Relaxed structures: ZrNiGe

A uniaxial stress strained ZrNiGe along [010]. Positive strain is tensile. The atoms and the rest of the lattice relaxed, so that the only stress is the imposed one.

ZrNiGe (Pnma), -1% uniaxial strain along [010], relaxed in r2SCAN (VASP):
{"group": "Pnma", "cell": {"a": 6.578, "b": 3.841, "c": 7.355}, "sites": [["Ge", "4c", 0.2326, 0.75, 0.6129], ["Ni", "4c", 0.1389, 0.25, 0.437], ["Zr", "4c", 0.0177, 0.25, 0.8095]]}

ZrNiGe (Pnma), -1% uniaxial strain along [010], relaxed in PBEsol (VASP):
{"group": "Pnma", "cell": {"a": 6.524, "b": 3.815, "c": 7.324}, "sites": [["Ge", "4c", 0.2322, 0.75, 0.6142], ["Ni", "4c", 0.1398, 0.25, 0.4371], ["Zr", "4c", 0.0187, 0.25, 0.8109]]}

ZrNiGe (Pnma), +1% uniaxial strain along [010], relaxed in r2SCAN (VASP):
{"group": "Pnma", "cell": {"a": 6.543, "b": 3.919, "c": 7.3}, "sites": [["Ge", "4c", 0.2322, 0.75, 0.6121], ["Ni", "4c", 0.141, 0.25, 0.4375], ["Zr", "4c", 0.0151, 0.25, 0.8073]]}

ZrNiGe (Pnma), +1% uniaxial strain along [010], relaxed in PBEsol (VASP):
{"group": "Pnma", "cell": {"a": 6.487, "b": 3.893, "c": 7.269}, "sites": [["Ge", "4c", 0.2318, 0.75, 0.6133], ["Ni", "4c", 0.142, 0.25, 0.4379], ["Zr", "4c", 0.0161, 0.25, 0.8086]]}

ZrNiGe (Pnma), +2% uniaxial strain along [010], relaxed in r2SCAN (VASP):
{"group": "Pnma", "cell": {"a": 6.527, "b": 3.958, "c": 7.272}, "sites": [["Ge", "4c", 0.2318, 0.75, 0.6114], ["Ni", "4c", 0.1422, 0.25, 0.4376], ["Zr", "4c", 0.0136, 0.25, 0.8061]]}

ZrNiGe (Pnma), +2% uniaxial strain along [010], relaxed in PBEsol (VASP):
{"group": "Pnma", "cell": {"a": 6.47, "b": 3.931, "c": 7.242}, "sites": [["Ge", "4c", 0.2313, 0.75, 0.6126], ["Ni", "4c", 0.1435, 0.25, 0.438], ["Zr", "4c", 0.0146, 0.25, 0.8073]]}

ZrNiGe (Pnma), +2% uniaxial strain along [010], other dimensions held, relaxed in r2SCAN (VASP):
{"group": "Pnma", "cell": {"a": 6.559, "b": 3.958, "c": 7.329}, "sites": [["Ge", "4c", 0.2322, 0.75, 0.6116], ["Ni", "4c", 0.1412, 0.25, 0.4377], ["Zr", "4c", 0.0145, 0.25, 0.8064]]}

ZrNiGe (Pnma), +2% uniaxial strain along [010], other dimensions held, relaxed in PBEsol (VASP):
{"group": "Pnma", "cell": {"a": 6.505, "b": 3.931, "c": 7.297}, "sites": [["Ge", "4c", 0.2317, 0.75, 0.6128], ["Ni", "4c", 0.1423, 0.25, 0.438], ["Zr", "4c", 0.0154, 0.25, 0.8077]]}
